Computed properties of V2CS (P63/mmc)

The starting structure is a calculated one, made by putting other elements into a structure from the Materials Project or the Crystallography Open Database and relaxing it with the learned potential PET-OMat.

Method
Structure relaxed by r2SCAN in our DFT code. Relaxed separately: the hybrid HSE06 (our DFT code) and PBEsol (our DFT code).

Computing times, on virtual CPUs of a shared AMD EPYC server
Method | k-points | One run
r2SCAN (our DFT code) | 13×13×3 | 20 s on 1 CPU
r2SCAN (VASP) | 13×13×3 | not given
PBEsol (our DFT code) | 13×13×3 | 14 s on 1 CPU
r2SCAN+SOC (VASP) | 13×13×3 | not given
MS-PBEl (VASP) | 13×13×3 | not given
HSE06 (our DFT code) | 11×11×3 | 31 s on 4 CPUs
HSE12s (our DFT code) | 11×11×3 | 32 s on 4 CPUs
RPA@r2SCAN (VASP) | n/a | not given
PBEsol+DMFT (w2dynamics) | 18×18×6 | not given
One run is the wall time to compute the 8-atom cell from scratch, at fixed geometry with those k-points, plus any analysis of its bands, orbitals and charges, which differs between methods. The RPA's time for a cell covers about twenty starts of its program, on the primitive cell and several k-meshes, which count as one run. DMFT's k-points and times are for primitive cells, which can have fewer atoms, and one run covers its bands and all the iterations of its loop.

The formation energy's elemental references include diamond-cubic C and the S8 molecule. HSE06 tends to make a metal's bands too wide and its moments too large, so a GGA is often nearer to measurement. The density of states is a broadened average over interpolated bands, and can be 20% or more from the value at the Fermi level itself.

Structure
data_V2CS
_symmetry_space_group_name_H-M 'P63/mmc'
_symmetry_Int_Tables_number 194
_cell_length_a 3.128
_cell_length_b 3.128
_cell_length_c 10.621
_cell_angle_alpha 90
_cell_angle_beta 90
_cell_angle_gamma 120
loop_
_atom_site_label
_atom_site_fract_x
_atom_site_fract_y
_atom_site_fract_z
C1 0 0 0
S1 0.3333 0.6667 0.25
V1 0.6667 0.3333 0.093

Stability
At 0 K, PBEsol finds no imaginary vibration at the zone centre. The RPA's numerical error is about 5 meV per atom in a crystal with a clear gap and 15 in one without, or at times three times that, so it doesn't resolve smaller differences. In RPA@r2SCAN (VASP), at the r2SCAN geometry, this crystal's formation energy from the elements is −0.852 eV/atom.

Properties
Property | Method and value
Formation energy (eV/atom) | r2SCAN gives −0.886, HSE06 gives −0.867, PBEsol gives −0.861
Volume per atom (Å³) | r2SCAN gives 11.25, HSE06 gives 11.15, PBEsol gives 10.90
Bulk modulus (GPa) | r2SCAN gives 204, HSE06 gives 215, PBEsol gives 220
Density of states at E_F (states/eV per atom) | r2SCAN gives 0.65, HSE06 gives 0.15, PBEsol gives 0.65
Shear modulus (GPa) | r2SCAN gives 113, HSE06 gives 85, PBEsol gives 124
Debye temperature from elasticity (K) | r2SCAN gives 677, HSE06 gives 590, PBEsol gives 705

It has no band gap in r2SCAN, and the states at the Fermi level are mainly V d. It has none in HSE06 or HSE12s either. Dynamical mean-field theory (PBEsol+DMFT in w2dynamics; U = 5.8 eV and J = 0.64 eV on V d; a static U of 3 eV on S p) describes the paramagnet at 600 K. Such results depend on U and J, and some true Mott insulators stay metals. The paramagnet is a Fermi liquid. It has a mass enhancement of 1.3 and no large unscreened d moment.